Relaxed structures: WSiC2

Biaxial strain was applied to WSiC2 in the (0001) plane. Positive strain is tensile. Indices refer to the conventional cell of the ordered crystal (P3m1). The atoms and the rest of the lattice relaxed, so that the only stress is the imposed one.

WSiC2 (P3m1), relaxed in PBE (CP2K):
{"group": "P3m1", "cell": {"a": 3.105, "c": 5.603}, "sites": [["C", "1b", "1/3", "2/3", 0.8441], ["C", "1c", "2/3", "1/3", 0.3927], ["Si", "1b", "1/3", "2/3", 0.4968], ["W", "1c", "2/3", "1/3", 0.0164]]}

WSiC2 (P3m1), +0.75% biaxial strain in the (0001) plane, relaxed in PBEsol (VASP):
{"group": "P3m1", "cell": {"a": 3.113, "c": 5.567}, "sites": [["C", "1b", "1/3", "2/3", 0.8447], ["C", "1c", "2/3", "1/3", 0.3928], ["Si", "1b", "1/3", "2/3", 0.4965], ["W", "1c", "2/3", "1/3", 0.0161]]}

WSiC2 (P3m1), +0.75% biaxial strain in the (0001) plane, relaxed in PBE (CP2K):
{"group": "P3m1", "cell": {"a": 3.128, "c": 5.583}, "sites": [["C", "1b", "1/3", "2/3", 0.8453], ["C", "1c", "2/3", "1/3", 0.3928], ["Si", "1b", "1/3", "2/3", 0.4967], ["W", "1c", "2/3", "1/3", 0.0152]]}

WSiC2 (P3m1), +1.5% biaxial strain in the (0001) plane, relaxed in PBEsol (VASP):
{"group": "P3m1", "cell": {"a": 3.136, "c": 5.545}, "sites": [["C", "1b", "1/3", "2/3", 0.8459], ["C", "1c", "2/3", "1/3", 0.3929], ["Si", "1b", "1/3", "2/3", 0.4963], ["W", "1c", "2/3", "1/3", 0.0149]]}

WSiC2 (P3m1), +1.5% biaxial strain in the (0001) plane, relaxed in PBE (CP2K):
{"group": "P3m1", "cell": {"a": 3.152, "c": 5.562}, "sites": [["C", "1b", "1/3", "2/3", 0.8465], ["C", "1c", "2/3", "1/3", 0.3928], ["Si", "1b", "1/3", "2/3", 0.4966], ["W", "1c", "2/3", "1/3", 0.0141]]}

WSiC2 (P3m1), +2.25% biaxial strain in the (0001) plane, relaxed in PBEsol (VASP):
{"group": "P3m1", "cell": {"a": 3.159, "c": 5.524}, "sites": [["C", "1b", "1/3", "2/3", 0.8471], ["C", "1c", "2/3", "1/3", 0.393], ["Si", "1b", "1/3", "2/3", 0.4962], ["W", "1c", "2/3", "1/3", 0.0137]]}

WSiC2 (P3m1), +2.25% biaxial strain in the (0001) plane, relaxed in r2SCAN (GPAW):
{"group": "P3m1", "cell": {"a": 3.174, "c": 5.521}, "sites": [["C", "1b", "1/3", "2/3", 0.8486], ["C", "1c", "2/3", "1/3", 0.3929], ["Si", "1b", "1/3", "2/3", 0.4967], ["W", "1c", "2/3", "1/3", 0.0118]]}

WSiC2 (P3m1), +2.25% biaxial strain in the (0001) plane, relaxed in PBE (CP2K):
{"group": "P3m1", "cell": {"a": 3.175, "c": 5.542}, "sites": [["C", "1b", "1/3", "2/3", 0.8477], ["C", "1c", "2/3", "1/3", 0.3928], ["Si", "1b", "1/3", "2/3", 0.4966], ["W", "1c", "2/3", "1/3", 0.0129]]}

WSiC2 (P3m1), +2.25% biaxial strain in the (0001) plane, other dimensions held, relaxed in PBEsol (VASP):
{"group": "P3m1", "cell": {"a": 3.159, "c": 5.588}, "sites": [["C", "1b", "1/3", "2/3", 0.8472], ["C", "1c", "2/3", "1/3", 0.392], ["Si", "1b", "1/3", "2/3", 0.4965], ["W", "1c", "2/3", "1/3", 0.0144]]}

WSiC2 (P3m1), +2.25% biaxial strain in the (0001) plane, other dimensions held, relaxed in PBE (CP2K):
{"group": "P3m1", "cell": {"a": 3.175, "c": 5.604}, "sites": [["C", "1b", "1/3", "2/3", 0.8478], ["C", "1c", "2/3", "1/3", 0.3919], ["Si", "1b", "1/3", "2/3", 0.4967], ["W", "1c", "2/3", "1/3", 0.0136]]}
